ErFe2C2 (Fddd)

The starting structure is that of CaRh2B2 (Fddd), with Ca replaced by Er, Rh replaced by Fe, and B replaced by C.

VASP relaxed the atoms and the lattice in PBE, with PBE PAW potentials (C, Fe_pv, Er_3), a 520 eV cutoff, Gaussian smearing of 0.1 eV and 6×6×6 k-points along the computed cell's own vectors. The spins are collinear and spin–orbit coupling is left out, so no moment has an orbital part. An atom's moment is the part within a sphere round it, so the atoms' moments needn't add up to the cell's.

Computing times, on virtual CPUs of a shared Intel Xeon server
Method | k-points | Work | Runs | Total CPU time
PBE (VASP) | 6×6×6 | 1 cell of 10 atoms, relaxed | 5 | 2.4 h
A total includes any relaxation, mostly from another method's geometry, and further runs for band edges, spin states, other properties or references, whose cells and meshes can differ.

The 4f electrons of Er are frozen in the core, as in Er³⁺, so no computed moment includes theirs. By Hund's rules the free ion has 9 μB, from spin and orbit together, and a crystal's field can lower that. The PBE formation energy is against the pure elements, each relaxed by the same method, and has no fitted corrections. In a test on known compounds, such values lay typically 0.05 eV per atom from measured enthalpies, and over 0.18 in one case of ten. It doesn't show whether the crystal is stable against other compounds.

The crystal is orthorhombic, Fddd (No. 70, origin choice 1), with a = 5.930 Å, b = 8.352 Å, c = 8.934 Å. These and the sites are of the conventional cell, and the computed one has 10 atoms.

Element | Site | Position | Spin moment in PBE, without the 4f electrons of Er (μB)
C | 16f | 0, 0.3111, 0 | 0.00
Fe | 16g | 0, 0, 0.3658 | 0.00
Er | 8a | 0, 0, 0 | 0.00

Property | Method and value
Net spin moment of the 10-atom cell, without the 4f electrons of Er | PBE gives 0.00 μB
Formation energy | PBE gives −0.284 eV/atom
Volume | PBE gives 11.06 Å³ per atom

In PBE the state given has no atom with a moment of 0.1 μB or more, and no gap or one of under 0.1 eV. Its spins started with sizes of 3 μB on Fe. The crystal was first relaxed from a start with parallel spins, and two other patterns of signs were then tried at that geometry. Both ended with much the same moments as the first. An order that wasn't tried may lie lower. The relaxation kept the symmetry of the atoms and their starting spins. Any distortions of under 0.02 Å were then averaged out.